Relaxed structures: MgZn7O8

The amount of N in MgZn7O8 was varied, by putting it in place of one O atom (site 8 of 8) in cells of 48 and 16 atoms. In each cell the atoms and the lattice relaxed.

N substituting for O (site 8 of 8) in MgZn7O8 (P3m1), 4.17% N, spin-polarized, relaxed in PBEsol (VASP):
{"group": "P31m", "cell": {"a": 5.619, "c": 20.835}, "sites": [["Mg", "1a", 0, 0, 0.253], ["Mg", "2b", "1/3", "2/3", 0.2504], ["N", "1a", 0, 0, 0.1541], ["O", "1a", 0, 0, 0.4041], ["O", "1a", 0, 0, 0.655], ["O", "1a", 0, 0, 0.9055], ["O", "2b", "1/3", "2/3", 0.1543], ["O", "2b", "1/3", "2/3", 0.405], ["O", "2b", "1/3", "2/3", 0.6549], ["O", "2b", "1/3", "2/3", 0.9048], ["O", "3c", 0, 0.6642, 0.2797], ["O", "3c", 0, 0.6646, 0.0296], ["O", "3c", 0, 0.6667, 0.78], ["O", "3c", 0, 0.6671, 0.5298], ["Zn", "1a", 0, 0, 0.001], ["Zn", "1a", 0, 0, 0.4993], ["Zn", "1a", 0, 0, 0.75], ["Zn", "2b", "1/3", "2/3", 0.0001], ["Zn", "2b", "1/3", "2/3", 0.4999], ["Zn", "2b", "1/3", "2/3", 0.75], ["Zn", "3c", 0, 0.6653, 0.3743], ["Zn", "3c", 0, 0.6668, 0.6249], ["Zn", "3c", 0, 0.6672, 0.8752], ["Zn", "3c", 0, 0.6744, 0.1256]]}

N substituting for O (site 8 of 8) in MgZn7O8 (P3m1), 12.5% N, spin-polarized, relaxed in PBEsol (VASP):
16
Lattice="3.2274 0 0 -1.6137 2.795 0 0 0 21.0589" pbc="T T T"
Zn 0 1.863 0.028
O 0 1.863 2.019
Zn 1.614 0.932 2.651
O 1.614 0.932 4.633
Zn 0 1.863 5.275
O 0 1.863 7.251
Zn 1.614 0.932 7.899
O 1.614 0.932 9.872
Zn 0 1.863 10.525
O 0 1.863 12.493
Zn 1.614 0.932 13.158
O 1.614 0.932 15.114
Mg 0 1.863 15.745
N 0 1.863 17.833
Zn 1.614 0.932 18.458
O 1.614 0.932 20.478
